Relaxed structures: Pd

Films of Pd with (001) faces were cut to different thicknesses. Each has the bulk's composition, and bare surfaces. The in-plane lattice was held at the bulk's, and all atoms relaxed.

The (001) surface of Pd (Fm-3m), 13.8 Å film, relaxed in PBE (VASP):
7
Lattice="2.7856 0 0 0 2.7856 0 0 0 24.8185" pbc="T T F"
Pd 1.393 1.393 6.532
Pd 0 0 8.475
Pd 1.393 1.393 10.441
Pd 0 0 12.409
Pd 1.393 1.393 14.378
Pd 0 0 16.343
Pd 1.393 1.393 18.286

The (001) surface of Pd (Fm-3m), 17.7 Å film, relaxed in PBE (VASP):
9
Lattice="2.7856 0 0 0 2.7856 0 0 0 28.758" pbc="T T F"
Pd 1.393 1.393 6.532
Pd 0 0 8.476
Pd 1.393 1.393 10.438
Pd 0 0 12.407
Pd 1.393 1.393 14.379
Pd 0 0 16.351
Pd 1.393 1.393 18.32
Pd 0 0 20.282
Pd 1.393 1.393 22.226
